WMo3Te2S6 (Pm)

WMo3Te2S6 was built from WMo3Te8 (Pmm2; itself made from MoTe2 by substitution) by replacing 75% of the Te by S in an ordered pattern.

Method
The geometry is from rev-vdW-DF2 (VASP, 450 eV cutoff) under symmetry constraints. Single-point runs followed with G0W0@PBEsol (VASP) and r2SCAN (GPAW).

Computing times, on virtual CPUs of a shared server
Method | k-points | One run
rev-vdW-DF2 (VASP) | 7×2×4 | not given
r2SCAN (GPAW) | 7×2×4 | 2.7 min on 8 CPUs
HSE06@PBE (GPAW) | 4×1×2 | 99 s on 2 CPUs
G0W0@PBEsol (VASP) | 3×1×2 | not given
One run is the wall time to compute the 12-atom cell from scratch, at fixed geometry with those k-points, plus any analysis of its bands, orbitals and charges, which differs between methods.

The G0W0@PBEsol gap is rough, as its k-mesh is coarse. Spin-orbit coupling is left out of the properties listed below, though the crystal holds Te and W. The formation energy's elemental references include the S8 molecule.

Structure
Monoclinic, Pm (No. 6), with a = 5.603 Å, b = 3.261 Å, c = 13.048 Å, β = 90.1°
Mo 1a (0.175, 0, 0.4948), 1b (0.337, 1/2, 0.9942), 1a (0.826, 0, 0.9943)
S 1a (0.165, 0, 0.8794), 1b (0.334, 1/2, 0.3749), 1b (0.336, 1/2, 0.6133), 1b (0.665, 1/2, 0.8750), 1a (0.834, 0, 0.3792), 1b (0.665, 1/2, 0.1127)
Te 1a (0.164, 0, 0.1437), 1a (0.838, 0, 0.6442)
W 1b (0.662, 1/2, 0.4942)

Properties
Band gap (eV): rev-vdW-DF2 gives 0.77, G0W0@PBEsol gives 1.12, r2SCAN gives 0.88
Formation energy (eV/atom): rev-vdW-DF2 gives −0.794
Volume per atom (Å³): rev-vdW-DF2 gives 19.87
Harmonic-mean hole mass (m_e): rev-vdW-DF2 gives 1.00, r2SCAN gives 0.96

In rev-vdW-DF2 the gap is indirect; the valence edge is mainly Mo d and S p.

Stability
Its rev-vdW-DF2 energy of mixing from WMo3Te8 and WMo3S8 in the Pmm2 structure is +25 meV/atom.